Computed properties of PdNi2CuIn6 (Pm)

This crystal was modelled from PdNi2AgIn6 (Pm; itself made from Ni2In3 by substitution) by replacing Ag by Cu.

Structure relaxed by r2SCAN in the program VASP. Relaxed separately: the machine-learned potential SevenNet-0.

Computing times, on virtual CPUs of a shared Intel Xeon server
Method | k-points | One run
r2SCAN (VASP) | 6×7×4 | 2.6 min on 12 CPUs
SevenNet-0 | n/a | under 1 s on 1 CPU
One run is the wall time to compute the 10-atom cell from scratch, at fixed geometry with those k-points, plus any analysis of its bands, orbitals and charges, which differs between methods.

The properties listed below are for a state with no moment on Ni. The density of states is a broadened average over interpolated bands, and can be 20% or more from the value at the Fermi level itself.

The crystal is monoclinic (Pm). Its primitive cell in POSCAR format:
PdNi2CuIn6
1.0
5.3893 0 0.0112
0 4.4652 0
0.0164 0 7.7349
Ni Pd Cu In
2 1 1 6
Direct
0.136 0.5 0.1688
0.8574 0.5 0.8374
0.1513 0 0.662
0.854 0 0.331
0.3557 0 0.3265
0.6426 0.5 0.1599
0.0043 0 0.0013
0.355 0.5 0.8385
0.6503 0 0.6766
0.9933 0.5 0.4981

Formation energy (eV/atom): r2SCAN gives −0.252, SevenNet-0 gives −0.197
Volume per atom (Å³): r2SCAN gives 18.61, SevenNet-0 gives 19.13
Bulk modulus (GPa): SevenNet-0 gives 88
Density of states at E_F (states/eV per atom): r2SCAN gives 0.24

It has no band gap in r2SCAN, and the states at the Fermi level are mainly Ni d and In p.

At 0 K, SevenNet-0 finds no imaginary vibration in a supercell of 40 atoms.